Relaxed structures from a DFT study of Cd on Ga's site in GaN (P63mc)

They can include metastable forms and reference structures, such as a clean host or a free molecule. Learned potentials proposed many of the starting structures, and made any amorphous part.

A periodic cell (CdGa35N36, charge -1), relaxed in r2SCAN:
72
Lattice="9.5516 0 0 4.7758 8.2719 0 0 0 10.3689" pbc="T T T"
Cd 9.568 1.849 0.034
N 4.779 4.594 1.946
N 9.555 7.351 1.942
N 3.184 1.833 1.953
N 6.373 1.834 1.953
N 7.966 4.593 1.954
N 11.143 4.593 1.953
N 6.372 7.355 1.955
N 12.737 7.356 1.954
N 9.555 1.836 2.218
Ga 1.604 0.913 2.636
Ga 4.779 0.917 2.579
Ga 7.955 0.914 2.635
Ga 3.184 3.673 2.579
Ga 6.374 3.673 2.58
Ga 9.554 3.685 2.636
Ga 4.778 6.436 2.58
Ga 7.964 6.433 2.58
Ga 11.146 6.433 2.579
N 4.784 0.919 4.533
N 3.194 3.68 4.533
N 6.372 3.679 4.533
N 4.782 6.434 4.533
N 7.968 6.437 4.533
N 11.149 6.438 4.533
N 1.618 0.911 4.588
N 7.951 0.913 4.587
N 9.56 3.7 4.588
Ga 3.203 1.845 5.186
Ga 6.365 1.844 5.186
Ga 9.561 1.842 5.181
Ga 4.783 4.598 5.181
Ga 7.958 4.605 5.185
Ga 11.16 4.606 5.186
Ga 6.376 7.345 5.186
Ga 12.74 7.346 5.186
Ga 9.558 7.355 5.181
N 3.201 1.847 7.122
N 6.356 1.846 7.122
N 9.555 1.837 7.141
N 4.779 4.593 7.133
N 7.946 4.602 7.121
N 11.163 4.601 7.122
N 6.369 7.332 7.121
N 12.74 7.333 7.122
N 9.555 7.351 7.133
Ga 1.612 0.906 7.757
Ga 4.779 0.92 7.785
Ga 7.946 0.908 7.758
Ga 3.187 3.675 7.778
Ga 6.371 3.674 7.777
Ga 9.554 3.696 7.756
Ga 4.779 6.432 7.777
Ga 7.96 6.431 7.785
Ga 11.149 6.43 7.785
N 1.776 0.815 9.645
N 7.799 0.824 9.647
N 9.556 3.888 9.644
N 4.784 0.922 9.729
N 3.192 3.679 9.731
N 6.373 3.678 9.73
N 4.782 6.434 9.73
N 7.966 6.436 9.727
N 11.152 6.436 9.729
Ga 9.558 7.354 10.35
Ga 3.201 1.828 10.359
Ga 6.366 1.829 10.359
Ga 4.782 4.598 10.361
Ga 7.969 4.612 10.36
Ga 11.146 4.613 10.359
Ga 6.388 7.35 10.36
Ga 12.729 7.353 10.359

A periodic cell (CdGa35N36, charge +1, atomic moments summing to 1.6 μB), relaxed in r2SCAN:
72
Lattice="9.5516 0 0 4.7758 8.2719 0 0 0 10.3689" pbc="T T T"
Ga 3.212 1.848 0.006
Cd 9.577 1.839 0.019
Ga 6.353 1.858 0.012
Ga 7.949 4.627 0.012
Ga 11.171 4.618 0.012
Ga 6.39 7.327 0.003
Ga 12.741 7.321 0.011
N 4.778 4.596 1.946
N 9.555 7.354 1.944
N 3.186 1.839 1.951
N 6.372 1.84 1.955
N 7.963 4.6 1.959
N 11.145 4.599 1.957
N 6.371 7.358 1.952
N 12.74 7.36 1.954
N 9.552 1.856 2.186
Ga 1.617 0.908 2.628
Ga 4.779 0.915 2.589
Ga 7.942 0.91 2.636
Ga 3.188 3.679 2.59
Ga 6.369 3.681 2.593
Ga 9.552 3.711 2.647
Ga 4.781 6.433 2.588
Ga 7.965 6.44 2.592
Ga 11.144 6.439 2.591
N 4.783 0.92 4.536
N 3.192 3.682 4.537
N 6.373 3.681 4.541
N 4.782 6.432 4.534
N 7.968 6.437 4.539
N 11.149 6.438 4.539
N 1.607 0.917 4.577
N 7.959 0.918 4.584
N 9.558 3.695 4.592
Ga 3.203 1.848 5.175
Ga 6.363 1.847 5.179
Ga 9.561 1.843 5.189
Ga 4.782 4.598 5.181
Ga 7.956 4.605 5.186
Ga 11.162 4.605 5.184
Ga 6.373 7.34 5.175
Ga 12.742 7.34 5.176
Ga 9.557 7.355 5.179
N 3.199 1.843 7.119
N 6.359 1.843 7.125
N 4.777 4.589 7.134
N 7.951 4.595 7.131
N 11.156 4.594 7.132
N 6.37 7.327 7.115
N 9.554 7.348 7.132
N 12.74 7.33 7.12
N 9.558 1.828 7.159
Ga 1.626 0.89 7.733
Ga 7.941 0.897 7.723
Ga 9.552 3.69 7.744
Ga 4.779 0.913 7.761
Ga 3.189 3.672 7.77
Ga 6.368 3.675 7.772
Ga 4.781 6.426 7.765
Ga 7.964 6.429 7.769
Ga 11.143 6.429 7.764
N 1.773 0.81 9.643
N 7.791 0.817 9.647
N 4.787 0.916 9.716
N 3.19 3.678 9.727
N 6.375 3.681 9.729
N 9.553 3.884 9.665
N 4.784 6.436 9.724
N 7.973 6.438 9.719
N 11.146 6.441 9.717
Ga 4.782 4.598 10.367
Ga 9.555 7.353 10.365

A periodic cell (CdGa35N36, atomic moments summing to 0.8 μB), relaxed in r2SCAN:
72
Lattice="9.5516 0 0 4.7758 8.2719 0 0 0 10.3689" pbc="T T T"
Ga 3.208 1.841 0
Ga 6.361 1.855 0.007
Cd 9.583 1.851 0.028
Ga 12.748 7.326 0.006
N 3.188 1.831 1.948
N 4.782 4.591 1.942
N 11.146 4.591 1.948
N 9.56 7.35 1.939
N 6.379 1.833 1.951
N 7.969 4.593 1.95
N 6.377 7.352 1.951
N 12.743 7.354 1.952
N 9.559 1.835 2.189
Ga 1.608 0.906 2.635
Ga 4.782 0.912 2.583
Ga 7.958 0.91 2.639
Ga 3.188 3.672 2.583
Ga 6.377 3.676 2.584
Ga 9.555 3.685 2.635
Ga 4.786 6.43 2.584
Ga 7.969 6.431 2.583
Ga 11.148 6.43 2.582
N 4.787 0.918 4.531
N 3.197 3.679 4.531
N 6.375 3.678 4.532
N 4.786 6.431 4.532
N 7.973 6.435 4.531
N 11.152 6.436 4.531
N 1.619 0.91 4.582
N 7.957 0.911 4.585
N 9.562 3.695 4.582
Ga 3.205 1.844 5.176
Ga 6.368 1.844 5.176
Ga 9.565 1.841 5.173
Ga 4.785 4.596 5.177
Ga 7.961 4.603 5.178
Ga 11.163 4.603 5.177
Ga 6.38 7.341 5.177
Ga 12.744 7.341 5.176
Ga 9.561 7.353 5.174
N 3.203 1.843 7.118
N 6.359 1.844 7.12
N 9.559 1.833 7.143
N 4.78 4.589 7.131
N 7.949 4.598 7.115
N 11.164 4.595 7.118
N 6.373 7.327 7.115
N 9.559 7.347 7.128
N 12.743 7.328 7.119
Ga 1.619 0.896 7.733
Ga 7.948 0.902 7.715
Ga 9.554 3.698 7.74
Ga 4.781 0.914 7.762
Ga 3.19 3.672 7.769
Ga 6.374 3.676 7.767
Ga 4.785 6.426 7.766
Ga 7.965 6.426 7.771
Ga 11.15 6.425 7.765
N 1.775 0.806 9.636
N 7.794 0.814 9.633
N 9.553 3.878 9.638
N 4.793 0.916 9.716
N 3.193 3.676 9.725
N 6.38 3.68 9.724
N 4.79 6.433 9.724
N 7.976 6.437 9.717
N 11.155 6.441 9.717
Ga 4.785 4.596 10.363
Ga 7.97 4.622 10.365
Ga 11.157 4.609 10.366
Ga 6.4 7.334 10.367
Ga 9.559 7.349 10.358

A periodic cell (CdGa69N70, charge -1), relaxed in r2SCAN:
140
Lattice="9.5516 5.5146 -5.1844 3.1839 11.0292 5.1844 11.1435 -2.7573 5.1844" pbc="T T T"
N 7.955 4.593 -3.223
N 11.144 4.596 -3.224
N 9.551 7.353 -2.984
Ga 6.368 3.675 -2.585
Ga 9.55 3.685 -2.591
Ga 7.95 6.429 -2.552
Ga 11.151 6.429 -2.549
N 18.912 3.565 -0.712
N 6.369 3.674 -0.629
N 9.547 3.68 -0.636
N 12.722 3.676 -0.639
N 15.873 3.674 -0.634
N 7.941 6.423 -0.593
N 11.163 6.419 -0.591
N 14.328 6.435 -0.628
N 9.549 9.214 -0.591
N 12.731 9.188 -0.629
N 11.145 11.947 -0.628
Ga 3.214 1.827 0
Ga 6.388 1.839 0.013
Ga 9.554 1.842 -0.005
Ga 12.743 1.841 -0.007
Ga 4.775 4.595 0.008
Ga 7.956 4.591 0.019
Ga 11.138 4.586 0.019
Ga 14.306 4.594 0.007
Ga 17.482 4.581 0
Ga 6.362 7.352 0.019
Ga 9.552 7.353 -0.01
Ga 12.739 7.352 0.018
Ga 15.923 7.352 0.006
Ga 7.949 10.11 0.019
Ga 11.145 10.114 0.018
Ga 14.321 10.106 0.007
Ga 12.737 12.871 0.006
N 9.538 1.846 1.937
N 12.752 1.849 1.935
N 4.771 -0.917 1.956
N 3.187 1.837 1.963
N 6.368 1.841 1.966
N 15.922 1.841 1.959
N 1.591 4.6 1.963
N 4.774 4.595 1.963
N 7.956 4.593 1.969
N 11.141 4.588 1.97
N 14.325 4.6 1.958
N 17.506 4.593 1.961
N 6.363 7.353 1.969
N 9.552 7.354 1.955
N 12.74 7.357 1.969
N 15.922 7.356 1.959
N 19.103 7.355 1.96
N 7.952 10.113 1.97
N 11.149 10.113 1.97
N 14.327 10.111 1.959
N 17.508 10.113 1.96
N 9.554 12.865 1.958
N 12.739 12.869 1.959
N 15.92 12.865 1.96
Ga 4.775 0.92 2.601
Ga 7.963 0.917 2.598
Ga 11.146 0.947 2.582
Ga 14.327 0.92 2.595
Ga 3.176 3.673 2.598
Ga 6.365 3.677 2.604
Ga 9.547 3.672 2.609
Ga 12.739 3.676 2.607
Ga 15.917 3.679 2.6
Ga 4.774 6.433 2.604
Ga 7.961 6.435 2.596
Ga 11.142 6.432 2.594
Ga 14.332 6.434 2.598
Ga 17.517 6.429 2.593
Ga 20.694 6.444 2.635
Ga 6.361 9.191 2.609
Ga 9.549 9.192 2.594
Ga 12.738 9.193 2.606
Ga 15.919 9.193 2.6
Ga 19.103 9.188 2.594
Ga 14.328 11.948 2.6
Ga 7.96 11.953 2.607
Ga 11.145 11.954 2.598
Ga 17.515 11.951 2.595
Ga 15.916 14.708 2.594
N 11.147 1.14 4.472
N 11.143 6.437 4.545
N 14.336 6.442 4.544
N 17.512 6.427 4.549
N 9.555 9.188 4.545
N 15.921 9.194 4.55
N 19.097 9.179 4.545
N 4.971 11.84 4.471
N 14.332 11.947 4.55
N 17.512 11.948 4.54
N 11.156 11.95 4.544
N 7.958 0.919 4.551
N 14.332 0.921 4.55
N 6.363 3.678 4.557
N 9.532 3.71 4.557
N 12.759 3.717 4.556
N 15.918 3.678 4.556
N 4.776 6.428 4.557
N 7.963 6.435 4.55
N 3.183 9.189 4.551
N 6.388 9.156 4.557
N 12.74 9.193 4.555
N 8.007 11.947 4.556
N 20.67 11.909 4.55
Cd 11.145 -0.919 5.201
Ga 9.551 1.863 5.184
Ga 12.741 1.87 5.184
Ga 7.952 4.606 5.192
Ga 11.144 4.598 5.186
Ga 14.338 4.613 5.197
Ga 6.373 7.341 5.192
Ga 12.738 7.349 5.18
Ga 9.555 7.355 5.189
Ga 15.923 7.353 5.18
Ga 4.798 10.097 5.184
Ga 7.962 10.11 5.186
Ga 11.141 10.114 5.18
Ga 14.33 10.112 5.203
Ga 17.517 10.115 5.177
Ga 20.684 10.093 5.192
Ga 22.26 12.85 5.184
Ga 19.101 12.866 5.188
N 11.142 4.592 7.141
N 14.329 4.596 7.15
N 12.734 7.335 7.121
N 15.919 7.338 7.121
N 9.554 7.355 7.141
N 11.126 10.119 7.121
N 17.528 10.12 7.12
N 14.328 10.111 7.155
Ga 12.735 3.677 7.786
Ga 11.144 6.43 7.785
Ga 14.327 6.439 7.782
Ga 9.547 9.195 7.785
Ga 12.711 9.178 7.766
Ga 15.944 9.181 7.766

A periodic cell (CdGa69N70, atomic moments summing to 0.8 μB), relaxed in r2SCAN:
140
Lattice="9.5516 5.5146 -5.1844 3.1839 11.0292 5.1844 11.1435 -2.7573 5.1844" pbc="T T T"
N 7.959 4.597 -3.225
N 11.149 4.595 -3.226
N 9.553 7.353 -3.001
Ga 6.368 3.676 -2.583
Ga 9.555 3.683 -2.589
Ga 7.949 6.43 -2.547
Ga 11.154 6.425 -2.548
N 6.37 3.674 -0.631
N 9.551 3.681 -0.637
N 12.73 3.676 -0.639
N 15.888 3.673 -0.638
N 7.943 6.424 -0.597
N 11.163 6.421 -0.595
N 14.33 6.435 -0.629
N 9.551 9.213 -0.596
N 12.733 9.188 -0.63
N 11.148 11.949 -0.629
Ga 3.217 1.827 0.005
Ga 6.388 1.839 0.012
Ga 9.554 1.843 -0.008
Ga 12.744 1.841 -0.008
Ga 4.778 4.594 0.008
Ga 7.959 4.591 0.018
Ga 11.142 4.588 0.018
Ga 14.311 4.598 0.007
Ga 17.477 4.6 0.008
Ga 6.364 7.353 0.019
Ga 9.554 7.353 -0.007
Ga 12.74 7.354 0.017
Ga 15.921 7.357 0.005
Ga 7.954 10.113 0.018
Ga 11.148 10.113 0.017
Ga 14.324 10.107 0.006
Ga 12.742 12.868 0.006
N 9.537 1.848 1.935
N 12.75 1.847 1.937
N 4.775 -0.917 1.955
N 3.186 1.836 1.961
N 6.368 1.841 1.963
N 15.923 1.841 1.959
N 1.59 4.597 1.962
N 4.773 4.595 1.961
N 7.956 4.595 1.966
N 11.143 4.589 1.968
N 14.328 4.598 1.957
N 17.509 4.595 1.959
N 6.364 7.352 1.966
N 9.553 7.354 1.954
N 12.741 7.356 1.967
N 15.923 7.355 1.958
N 19.104 7.357 1.958
N 7.955 10.114 1.967
N 11.15 10.114 1.967
N 14.329 10.111 1.958
N 17.511 10.113 1.958
N 9.555 12.868 1.956
N 12.741 12.871 1.958
N 15.923 12.865 1.958
Ga 4.776 0.919 2.601
Ga 7.962 0.921 2.592
Ga 11.141 0.95 2.569
Ga 14.328 0.918 2.594
Ga 3.179 3.673 2.6
Ga 6.365 3.678 2.602
Ga 9.546 3.677 2.602
Ga 12.738 3.677 2.602
Ga 15.918 3.678 2.601
Ga 4.776 6.432 2.603
Ga 7.962 6.436 2.594
Ga 11.143 6.434 2.591
Ga 14.332 6.434 2.595
Ga 17.516 6.434 2.596
Ga 20.691 6.447 2.636
Ga 6.366 9.189 2.605
Ga 9.551 9.192 2.592
Ga 12.74 9.194 2.601
Ga 15.92 9.194 2.596
Ga 19.104 9.193 2.593
Ga 14.331 11.949 2.597
Ga 7.962 11.951 2.604
Ga 11.147 11.954 2.596
Ga 17.517 11.952 2.592
Ga 15.921 14.706 2.593
N 9.365 -1.941 4.463
N 7.96 0.922 4.548
N 14.329 0.917 4.549
N 11.133 1.132 4.467
N 7.967 6.435 4.548
N 11.147 6.437 4.544
N 14.335 6.436 4.542
N 17.516 6.43 4.547
N 3.19 9.19 4.549
N 9.559 9.188 4.543
N 15.923 9.192 4.548
N 19.104 9.187 4.545
N 4.959 11.836 4.469
N 14.334 11.947 4.549
N 17.517 11.948 4.54
N 20.682 11.927 4.546
N 11.155 11.951 4.541
N 6.365 3.679 4.554
N 9.535 3.713 4.552
N 12.751 3.704 4.553
N 15.919 3.677 4.554
N 4.778 6.428 4.555
N 6.394 9.155 4.553
N 12.742 9.193 4.553
N 8.002 11.946 4.552
Cd 11.162 -0.915 5.202
Ga 9.541 1.876 5.187
Ga 12.746 1.862 5.192
Ga 7.951 4.609 5.19
Ga 11.144 4.601 5.186
Ga 14.339 4.606 5.197
Ga 6.377 7.339 5.19
Ga 12.741 7.348 5.173
Ga 15.925 7.35 5.178
Ga 9.557 7.355 5.185
Ga 4.81 10.086 5.186
Ga 7.967 10.107 5.185
Ga 11.143 10.116 5.172
Ga 14.333 10.112 5.193
Ga 17.519 10.114 5.177
Ga 20.694 10.096 5.193
Ga 22.28 12.841 5.194
Ga 19.102 12.867 5.19
N 11.145 4.595 7.14
N 14.329 4.594 7.148
N 12.737 7.338 7.12
N 15.921 7.336 7.12
N 9.556 7.355 7.139
N 11.13 10.119 7.118
N 17.527 10.119 7.12
N 14.331 10.111 7.153
Ga 12.715 9.182 7.74
Ga 12.736 3.677 7.786
Ga 11.146 6.433 7.778
Ga 14.331 6.436 7.778
Ga 9.55 9.194 7.778
Ga 15.947 9.175 7.76

A periodic cell (CdGa35N36, charge +1, net moment 2 μB), relaxed in HSE06:
72
Lattice="9.5516 0 0 4.7758 8.2719 0 0 0 10.3689" pbc="T T T"
Ga 3.211 1.849 0.008
Cd 9.592 1.83 0.011
Ga 6.347 1.869 0.02
Ga 7.941 4.629 0.017
Ga 11.179 4.614 0.02
Ga 6.391 7.324 0.003
Ga 12.745 7.31 0.016
Ga 9.553 7.351 0.001
N 4.778 4.597 1.945
N 9.556 7.355 1.948
N 3.186 1.841 1.951
N 6.37 1.842 1.957
N 7.961 4.6 1.961
N 11.147 4.598 1.96
N 6.37 7.357 1.951
N 12.74 7.358 1.956
N 9.548 1.859 2.162
Ga 1.618 0.908 2.622
Ga 4.777 0.916 2.594
Ga 7.938 0.91 2.632
Ga 3.191 3.68 2.595
Ga 6.366 3.684 2.597
Ga 9.552 3.715 2.644
Ga 4.781 6.431 2.592
Ga 7.964 6.441 2.595
Ga 11.144 6.439 2.598
N 4.783 0.92 4.539
N 3.191 3.683 4.541
N 6.375 3.683 4.543
N 4.783 6.433 4.537
N 7.97 6.44 4.54
N 11.148 6.439 4.543
N 1.605 0.919 4.57
N 7.958 0.918 4.579
N 9.559 3.696 4.589
Ga 3.202 1.849 5.175
Ga 6.363 1.849 5.178
Ga 9.559 1.843 5.181
Ga 4.782 4.598 5.18
Ga 7.956 4.609 5.186
Ga 11.161 4.606 5.186
Ga 6.374 7.341 5.175
Ga 12.744 7.34 5.176
Ga 9.558 7.357 5.182
N 3.199 1.844 7.12
N 6.358 1.843 7.126
N 4.776 4.591 7.135
N 7.951 4.595 7.134
N 11.156 4.594 7.136
N 6.369 7.327 7.116
N 9.554 7.349 7.137
N 12.738 7.328 7.122
N 9.557 1.826 7.16
Ga 1.629 0.889 7.726
Ga 7.939 0.895 7.706
Ga 9.552 3.689 7.73
Ga 4.778 0.915 7.757
Ga 3.191 3.672 7.77
Ga 6.365 3.676 7.768
Ga 4.781 6.425 7.765
Ga 7.962 6.43 7.768
Ga 11.143 6.428 7.763
N 1.766 0.811 9.643
N 7.786 0.815 9.644
N 4.792 0.913 9.717
N 3.191 3.676 9.73
N 6.378 3.681 9.728
N 9.551 3.879 9.667
N 4.786 6.436 9.725
N 7.976 6.435 9.72
N 11.145 6.438 9.721
Ga 4.784 4.598 10.367

A periodic cell (CdGa35N36, charge -1), relaxed in HSE06:
72
Lattice="9.5516 0 0 4.7758 8.2719 0 0 0 10.3689" pbc="T T T"
Cd 9.567 1.848 0.021
N 4.778 4.594 1.948
N 9.554 7.351 1.946
N 3.185 1.834 1.953
N 6.372 1.835 1.953
N 7.964 4.593 1.956
N 11.145 4.594 1.954
N 6.371 7.353 1.956
N 12.738 7.353 1.953
N 9.554 1.836 2.19
Ga 1.599 0.915 2.627
Ga 4.779 0.918 2.582
Ga 7.958 0.915 2.624
Ga 3.184 3.673 2.582
Ga 6.373 3.673 2.582
Ga 9.555 3.681 2.627
Ga 4.778 6.436 2.583
Ga 7.962 6.432 2.583
Ga 11.147 6.432 2.582
N 4.784 0.917 4.536
N 3.194 3.68 4.536
N 6.373 3.68 4.536
N 4.784 6.433 4.537
N 7.971 6.439 4.537
N 11.148 6.439 4.536
N 1.621 0.91 4.581
N 7.947 0.91 4.579
N 9.56 3.703 4.581
Ga 3.202 1.844 5.186
Ga 6.365 1.843 5.185
Ga 9.559 1.841 5.168
Ga 4.783 4.598 5.182
Ga 7.96 4.606 5.186
Ga 11.159 4.606 5.186
Ga 6.378 7.346 5.186
Ga 12.74 7.346 5.186
Ga 9.559 7.355 5.188
N 3.202 1.847 7.123
N 6.356 1.847 7.122
N 9.555 1.837 7.13
N 4.778 4.594 7.136
N 7.945 4.601 7.123
N 11.163 4.601 7.123
N 6.369 7.332 7.123
N 12.739 7.333 7.122
N 9.554 7.351 7.141
Ga 1.61 0.908 7.756
Ga 4.779 0.922 7.79
Ga 7.948 0.909 7.756
Ga 3.186 3.674 7.78
Ga 6.371 3.674 7.779
Ga 9.554 3.693 7.756
Ga 4.778 6.433 7.779
Ga 7.959 6.43 7.79
Ga 11.15 6.43 7.79
N 1.761 0.824 9.646
N 7.816 0.834 9.647
N 9.556 3.87 9.646
N 4.785 0.925 9.735
N 3.191 3.678 9.734
N 6.375 3.678 9.733
N 4.782 6.436 9.733
N 7.964 6.434 9.734
N 11.155 6.436 9.735
Ga 3.197 1.825 10.357
Ga 6.373 1.826 10.357
Ga 4.782 4.597 10.361
Ga 7.975 4.609 10.359
Ga 11.141 4.611 10.358
Ga 6.388 7.357 10.359
Ga 9.558 7.354 10.352
Ga 12.729 7.361 10.357

A periodic cell (CdGa35N36, net moment 1 μB), relaxed in HSE06:
72
Lattice="9.5516 0 0 4.7758 8.2719 0 0 0 10.3689" pbc="T T T"
Ga 3.203 1.844 0.001
Ga 6.35 1.872 0.02
Cd 9.598 1.867 0.03
Ga 12.75 7.315 0.017
N 3.184 1.834 1.95
N 4.777 4.593 1.945
N 11.142 4.594 1.949
N 9.556 7.353 1.942
N 6.373 1.837 1.959
N 7.965 4.596 1.952
N 6.372 7.353 1.952
N 12.739 7.354 1.959
N 9.549 1.834 2.175
Ga 1.601 0.909 2.632
Ga 4.776 0.915 2.588
Ga 7.954 0.912 2.642
Ga 3.183 3.675 2.583
Ga 6.373 3.682 2.589
Ga 9.55 3.686 2.632
Ga 4.784 6.431 2.587
Ga 7.965 6.434 2.585
Ga 11.142 6.431 2.588
N 4.783 0.92 4.537
N 3.194 3.68 4.532
N 6.372 3.68 4.537
N 4.783 6.433 4.536
N 7.971 6.438 4.533
N 11.15 6.436 4.537
N 1.615 0.912 4.581
N 7.952 0.913 4.59
N 9.559 3.697 4.581
Ga 3.2 1.847 5.178
Ga 6.363 1.847 5.179
Ga 9.562 1.843 5.173
Ga 4.782 4.597 5.177
Ga 7.958 4.607 5.179
Ga 11.16 4.603 5.179
Ga 6.378 7.343 5.178
Ga 12.742 7.341 5.179
Ga 9.558 7.354 5.176
N 3.2 1.845 7.121
N 6.357 1.846 7.125
N 9.556 1.837 7.147
N 4.777 4.592 7.133
N 7.945 4.602 7.117
N 11.161 4.6 7.121
N 6.369 7.331 7.117
N 12.739 7.333 7.124
N 9.555 7.351 7.131
Ga 1.618 0.899 7.734
Ga 7.948 0.907 7.708
Ga 9.551 3.705 7.742
Ga 4.777 0.917 7.765
Ga 3.187 3.675 7.77
Ga 6.371 3.681 7.769
Ga 4.783 6.429 7.768
Ga 7.961 6.431 7.775
Ga 11.146 6.429 7.769
N 1.759 0.815 9.642
N 7.786 0.814 9.642
N 9.548 3.869 9.644
N 4.797 0.919 9.722
N 3.19 3.679 9.727
N 6.377 3.686 9.727
N 4.789 6.436 9.726
N 7.973 6.441 9.722
N 11.156 6.448 9.723
Ga 4.781 4.599 10.365
Ga 7.968 4.625 10.365
Ga 11.152 4.611 10.365
Ga 6.397 7.337 10.367
Ga 9.556 7.35 10.36

A periodic cell (CdGa35N36, charge +1, net moment 2 μB), relaxed in DD-RSH-CAM:
72
Lattice="9.5516 0 0 4.7758 8.2719 0 0 0 10.3689" pbc="T T T"
Ga 3.219 1.84 0.004
Cd 9.62 1.806 0.021
Ga 6.335 1.879 0.036
Ga 4.783 4.598 0.004
Ga 7.92 4.635 0.032
Ga 11.205 4.616 0.034
Ga 12.746 7.293 0.025
Ga 9.557 7.35 0.001
N 3.181 1.838 1.95
N 6.368 7.361 1.949
N 9.553 7.353 1.948
N 6.363 1.845 1.966
N 4.776 4.598 1.954
N 7.956 4.605 1.968
N 11.145 4.597 1.966
N 12.738 7.358 1.96
N 9.531 1.866 2.147
Ga 1.609 0.914 2.618
Ga 4.771 0.915 2.594
Ga 7.932 0.913 2.636
Ga 3.189 3.676 2.599
Ga 6.365 3.686 2.607
Ga 9.546 3.717 2.646
Ga 4.782 6.436 2.595
Ga 7.96 6.447 2.598
Ga 11.141 6.44 2.599
N 4.781 0.921 4.538
N 3.195 3.684 4.543
N 4.783 6.432 4.54
N 7.968 6.442 4.543
N 11.147 6.439 4.544
N 1.606 0.919 4.566
N 7.952 0.915 4.581
N 6.371 3.686 4.551
N 9.557 3.701 4.589
Ga 3.2 1.849 5.174
Ga 6.359 1.85 5.176
Ga 9.557 1.844 5.162
Ga 4.78 4.6 5.189
Ga 7.954 4.611 5.184
Ga 11.162 4.606 5.181
Ga 6.372 7.343 5.174
Ga 12.743 7.339 5.174
Ga 9.557 7.357 5.179
N 3.206 1.842 7.117
N 6.361 1.844 7.125
N 4.779 4.59 7.146
N 7.952 4.595 7.135
N 11.158 4.594 7.136
N 6.372 7.325 7.116
N 9.556 7.348 7.136
N 12.739 7.328 7.123
N 9.561 1.823 7.151
Ga 1.635 0.889 7.713
Ga 7.943 0.898 7.681
Ga 9.554 3.683 7.691
Ga 4.783 0.915 7.757
Ga 3.192 3.67 7.769
Ga 6.369 3.674 7.771
Ga 4.783 6.428 7.767
Ga 7.965 6.431 7.768
Ga 11.146 6.429 7.76
N 1.771 0.813 9.629
N 7.769 0.808 9.637
N 4.807 0.911 9.719
N 3.197 3.67 9.732
N 6.377 3.681 9.735
N 9.553 3.904 9.655
N 4.788 6.434 9.731
N 7.982 6.428 9.724
N 11.146 6.429 9.723
Ga 6.395 7.327 10.366

A periodic cell (CdGa35N36, charge -1), relaxed in DD-RSH-CAM:
72
Lattice="9.5516 0 0 4.7758 8.2719 0 0 0 10.3689" pbc="T T T"
Cd 9.567 1.848 0.019
N 4.778 4.594 1.949
N 9.554 7.351 1.947
N 3.185 1.834 1.954
N 6.372 1.835 1.953
N 7.964 4.593 1.956
N 11.144 4.593 1.954
N 6.371 7.353 1.956
N 12.738 7.353 1.953
N 9.554 1.836 2.194
Ga 1.599 0.915 2.628
Ga 4.779 0.918 2.582
Ga 7.958 0.915 2.625
Ga 3.184 3.673 2.581
Ga 6.373 3.673 2.582
Ga 9.555 3.681 2.628
Ga 4.778 6.436 2.583
Ga 7.962 6.432 2.583
Ga 11.147 6.432 2.582
N 4.784 0.917 4.537
N 3.194 3.681 4.536
N 6.373 3.681 4.537
N 4.784 6.434 4.538
N 7.971 6.439 4.538
N 11.148 6.439 4.536
N 1.621 0.91 4.582
N 7.947 0.91 4.58
N 9.56 3.704 4.583
Ga 3.202 1.844 5.186
Ga 6.365 1.843 5.185
Ga 9.559 1.84 5.166
Ga 4.783 4.598 5.182
Ga 7.96 4.606 5.186
Ga 11.159 4.606 5.186
Ga 6.378 7.346 5.186
Ga 12.74 7.346 5.185
Ga 9.559 7.355 5.187
N 3.202 1.847 7.123
N 6.355 1.846 7.122
N 9.554 1.837 7.13
N 4.778 4.594 7.137
N 7.945 4.601 7.123
N 11.163 4.601 7.123
N 6.369 7.332 7.124
N 12.739 7.332 7.122
N 9.554 7.351 7.142
Ga 1.611 0.908 7.755
Ga 4.779 0.922 7.789
Ga 7.947 0.909 7.755
Ga 3.186 3.674 7.779
Ga 6.371 3.674 7.779
Ga 9.554 3.694 7.755
Ga 4.778 6.433 7.779
Ga 7.959 6.43 7.79
Ga 11.15 6.43 7.79
N 1.763 0.823 9.645
N 7.814 0.832 9.646
N 9.556 3.873 9.645
N 4.785 0.925 9.736
N 3.191 3.678 9.735
N 6.375 3.678 9.734
N 4.783 6.436 9.734
N 7.964 6.434 9.735
N 11.155 6.436 9.735
Ga 3.197 1.824 10.356
Ga 6.372 1.825 10.356
Ga 4.782 4.597 10.361
Ga 7.975 4.61 10.358
Ga 11.14 4.611 10.357
Ga 6.389 7.357 10.358
Ga 9.558 7.354 10.351
Ga 12.728 7.361 10.356
